Relaxed structures: GeSi2N4

In GeSi2N4, one N atom in 16 (next to 1 Ge and 3 Si) was replaced by C, O or S. All runs used one cell of 28 atoms, in which the atoms and the lattice relaxed.

GeSi2N4 (Imma), relaxed in r2SCAN (VASP):
{"group": "Imma", "cell": {"a": 5.577, "b": 5.595, "c": 7.9}, "sites": [["Ge", "4b", 0, 0, 0.5], ["N", "8h", 0, 0.016, 0.7495], ["N", "8i", 0.2444, 0.25, 0.5113], ["Si", "4d", 0.25, 0.25, 0.75], ["Si", "4e", 0, 0.25, 0.1222]]}

C substituting for N (next to 1 Ge and 3 Si) in GeSi2N4 (Imma), 1 in 16, spin-polarized, relaxed in r2SCAN (VASP):
28
Lattice="-5.6037 0 0 0 -5.6191 -0.0312 0 0.044 7.9212" pbc="T T T"
N -4.179 -4.241 0.037
N -1.425 -4.241 0.037
Ge -2.802 -0.03 0.018
Si 0 -1.41 0.97
N -2.802 -5.503 1.945
Si -4.216 -4.19 1.927
Si -1.388 -4.19 1.927
N 0 -5.519 1.951
C -2.802 -2.887 2.008
N 0 -2.899 1.96
Si -2.802 -1.338 3.02
Ge 0 -5.587 3.93
N -4.236 -4.181 3.856
N -1.368 -4.181 3.856
Ge 0 -2.775 3.941
N -4.245 -1.355 4.067
N -1.359 -1.355 4.067
Si -2.802 -4.188 4.903
N -2.802 -2.685 5.922
N 0 -2.681 5.923
Si -4.208 -1.365 5.933
Si -1.396 -1.365 5.933
N 0 -0.058 5.949
N -2.802 -0.062 5.951
Si 0 -4.183 6.912
N -4.168 -1.38 7.833
N -1.436 -1.38 7.833
Ge -2.802 -2.821 7.852

C substituting for N (next to 1 Ge and 3 Si) in GeSi2N4 (Imma), 1 in 16, spin-polarized, relaxed in PBEsol (GPAW):
28
Lattice="-5.5946 0 0 0 -5.6595 -0.019 0 0.0269 7.9627" pbc="T T T"
Ge -2.797 -2.843 -0.003
N -4.174 -4.268 0.061
N -1.421 -4.268 0.061
Si 0 -1.41 0.96
N -2.797 -5.562 1.966
N 0 -5.568 1.982
Si -4.194 -4.272 1.96
Si -1.401 -4.272 1.96
C -2.797 -2.888 1.989
N 0 -2.904 1.976
Si -2.797 -1.37 3.033
N -4.23 -4.227 3.876
N -1.364 -4.227 3.876
Ge 0 -5.64 3.98
Ge 0 -2.805 3.966
N -4.237 -1.382 4.093
N -1.357 -1.382 4.093
Si -2.797 -4.223 4.949
N -2.797 -2.715 5.971
N 0 -2.72 5.956
Si -4.2 -1.394 5.97
Si -1.394 -1.394 5.97
N -2.797 -0.073 5.972
N 0 -0.07 5.974
Si 0 -4.228 6.962
N -4.173 -1.386 7.852
N -1.422 -1.386 7.852
Ge -2.797 0.019 7.954

O substituting for N (next to 1 Ge and 3 Si) in GeSi2N4 (Imma), 1 in 16, relaxed in r2SCAN (VASP):
28
Lattice="-5.6076 0 0 0 -5.6024 -0.0023 0 0.0033 7.9285" pbc="T T T"
N -4.171 -4.194 0.119
N -1.436 -4.194 0.119
Si 0 -1.44 0.937
N 0 -5.551 1.972
N -2.804 -5.477 1.984
Si -4.259 -4.271 1.973
Si -1.348 -4.271 1.973
N 0 -2.914 1.976
O -2.804 -2.786 2.042
Si -2.804 -1.33 3.06
N -4.226 -4.193 3.842
N -1.382 -4.193 3.842
Ge 0 -5.593 3.988
Ge 0 -2.797 3.96
N -4.235 -1.387 4.059
N -1.372 -1.387 4.059
Si -2.804 -4.21 4.894
N -2.804 -2.717 5.922
N 0 -2.706 5.947
Si -4.21 -1.391 5.944
Si -1.398 -1.391 5.944
N -2.804 -0.084 5.946
N 0 -0.073 5.96
Si 0 -4.183 6.986
Ge -2.804 -2.819 7.838
N -4.171 -1.411 7.842
N -1.437 -1.411 7.842
Ge -2.804 -0.009 7.923

O substituting for N (next to 1 Ge and 3 Si) in GeSi2N4 (Imma), 1 in 16, relaxed in PBEsol (GPAW):
28
Lattice="-5.6264 0 0 0 -5.6262 -0.002 0 0.0028 7.9537" pbc="T T T"
N -4.185 -4.213 0.119
N -1.442 -4.213 0.119
Si 0 -1.444 0.945
N 0 -5.571 1.98
N -2.813 -5.5 1.99
Si -4.27 -4.283 1.98
Si -1.357 -4.283 1.98
N 0 -2.928 1.982
O -2.813 -2.815 2.042
Si -2.813 -1.333 3.067
N -4.24 -4.21 3.856
N -1.386 -4.21 3.856
Ge 0 -5.615 4
Ge 0 -2.809 3.973
N -4.251 -1.394 4.071
N -1.376 -1.394 4.071
Si -2.813 -4.228 4.916
N -2.813 -2.725 5.939
N 0 -2.715 5.966
Si -4.223 -1.399 5.964
Si -1.403 -1.399 5.964
N -2.813 -0.088 5.964
N 0 -0.077 5.98
Si 0 -4.201 7.003
Ge -2.813 -2.831 7.869
N -4.184 -1.418 7.867
N -1.442 -1.418 7.867
Ge -2.813 -0.01 7.947

S substituting for N (next to 1 Ge and 3 Si) in GeSi2N4 (Imma), 1 in 16, relaxed in r2SCAN (VASP):
28
Lattice="-5.6661 0 0 0 -5.6826 -0.0222 0 0.0311 8.0582" pbc="T T T"
N -4.227 -4.302 0.061
N -1.439 -4.302 0.061
Si 0 -1.497 0.919
Si -4.343 -4.368 1.946
Si -1.323 -4.368 1.946
N 0 -5.668 1.973
N -2.833 -5.508 1.981
N 0 -2.994 1.973
S -2.833 -2.748 2.072
Si -2.833 -1.018 3.328
N -4.294 -4.261 3.909
N -1.372 -4.261 3.909
Ge 0 -2.821 4.006
Ge 0 -5.629 4.102
N -4.316 -1.347 4.185
N -1.35 -1.347 4.185
Si -2.833 -4.276 4.95
N -2.833 -2.745 5.975
N 0 -2.728 6.036
Si -4.276 -1.389 6.054
Si -1.39 -1.389 6.054
N -2.833 -0.079 6.057
N 0 -0.048 6.073
Si 0 -4.236 7.059
Ge -2.833 -2.888 7.864
N -4.225 -1.425 7.92
N -1.441 -1.425 7.92
Ge -2.833 -0.022 8.042

S substituting for N (next to 1 Ge and 3 Si) in GeSi2N4 (Imma), 1 in 16, relaxed in PBEsol (GPAW):
28
Lattice="-5.6839 0 0 0 -5.6992 -0.0212 0 0.0296 8.0816" pbc="T T T"
N -4.239 -4.316 0.066
N -1.445 -4.316 0.066
Si 0 -1.503 0.925
N 0 -5.689 1.985
N -2.842 -5.52 1.983
Si -4.355 -4.379 1.955
Si -1.329 -4.379 1.955
N 0 -3.005 1.982
S -2.842 -2.749 2.086
Si -2.842 -1.006 3.345
N -4.305 -4.275 3.914
N -1.379 -4.275 3.914
Ge 0 -2.83 4.014
Ge 0 -5.648 4.11
N -4.333 -1.358 4.197
N -1.351 -1.358 4.197
Si -2.842 -4.287 4.966
N -2.842 -2.749 5.987
N 0 -2.738 6.051
Si -4.289 -1.395 6.071
Si -1.395 -1.395 6.071
N -2.842 -0.082 6.069
N 0 -0.052 6.092
Si 0 -4.249 7.08
Ge -2.842 -2.899 7.892
N -4.236 -1.434 7.944
N -1.448 -1.434 7.944
Ge -2.842 -0.025 8.067
